Relaxed structures: YLuSc2O6

In YLuSc2O6, a fraction x of the Sc atoms was replaced by Al. Every composition used one cell of 10 atoms with 2 of these sites, and the atoms and the lattice relaxed.

YLuSc2O6 (R3), relaxed in PBEsol (VASP):
{"group": "R3", "cell": {"a": 5.516, "c": 14.458}, "sites": [["Lu", "3a", 0, 0, 0.3566], ["O", "9b", 0.0245, 0.3557, 0.9175], ["O", "9b", 0.0563, 0.6763, 0.4171], ["Sc", "3a", 0, 0, 0.6447], ["Sc", "3a", 0, 0, 0.856], ["Y", "3a", 0, 0, 0.139]]}

YLuAl2O6 (R3), relaxed in PBEsol (VASP):
{"group": "R3", "cell": {"a": 5.294, "c": 13.751}, "sites": [["Al", "3a", 0, 0, 0.147], ["Al", "3a", 0, 0, 0.3514], ["Lu", "3a", 0, 0, 0.6448], ["O", "9b", 0.0032, 0.3423, 0.7485], ["O", "9b", 0.0147, 0.7416, 0.2487], ["Y", "3a", 0, 0, 0.8652]]}
